Relaxed structures: GeSi2N4

One point defect at a time was put into GeSi2N4: N vacancy (site 1 of 8); N vacancy (site 2 of 8). The perfect cell has 28 atoms. Its lattice was held, and the atoms relaxed.

A neutral N vacancy (site 1 of 8) in GeSi2N4 (Pm), 28-atom cell, spin-polarized, relaxed in PBEsol (VASP):
27
Lattice="0 -5.9324 0 7.7681 0 0.0303 -3.8578 2.9662 6.7096" pbc="T T T"
N 5.377 -2.966 0.108
N 5.419 0 0.146
Ge 5.352 -4.44 1.173
Ge 5.352 -1.492 1.173
Si 2.29 -4.441 1.558
Si 2.29 -1.492 1.558
N 1.446 0 1.872
N 1.426 -2.966 1.997
N -0.95 -4.456 2.299
N 3.872 -4.45 2.261
N -0.95 -1.476 2.299
N 3.872 -1.482 2.261
Si -0.077 0 2.71
Si -0.156 -2.966 2.751
Ge 4.074 -1.459 4.084
Ge 4.074 1.459 4.084
N -0.04 -2.966 4.499
N 2.282 -1.456 4.62
N 5.047 0 4.644
N 2.282 1.456 4.62
N 4.895 -2.966 4.708
Si 1.332 0 5.03
Si 1.579 -2.966 5.135
Si -1.4 -2.966 5.598
Si -1.257 0 5.613
N -1.344 -1.49 6.536
N -1.344 1.49 6.536

A neutral N vacancy (site 2 of 8) in GeSi2N4 (Pm), 28-atom cell, relaxed in PBEsol (VASP):
27
Lattice="0 -5.9324 0 7.7681 0 0.0303 -3.8578 2.9662 6.7096" pbc="T T T"
N 5.28 -2.99 0.178
N 5.28 0.024 0.178
Ge 5.35 -1.483 1.161
Ge 5.013 -4.449 1.293
Si 2.224 -4.449 1.449
Si 2.282 -1.483 1.545
N 1.449 -2.983 1.995
N 1.449 0.017 1.995
N -1.027 -4.449 2.237
N -0.932 -1.483 2.234
N 3.868 -1.483 2.263
Si -0.188 -2.991 2.731
Si -0.188 0.024 2.731
Ge 4.147 1.483 3.972
Ge 4.132 -1.483 4.088
N 0.031 -2.971 4.46
N 0.031 0.005 4.46
N 5.005 -2.964 4.64
N 5.005 -0.002 4.64
N 2.408 -1.483 4.706
N 2.44 1.483 4.777
Si 1.616 -2.962 5.17
Si 1.616 -0.004 5.17
Si -1.321 -2.984 5.54
Si -1.321 0.018 5.54
N -1.393 -1.483 6.455
N -1.349 1.483 6.52
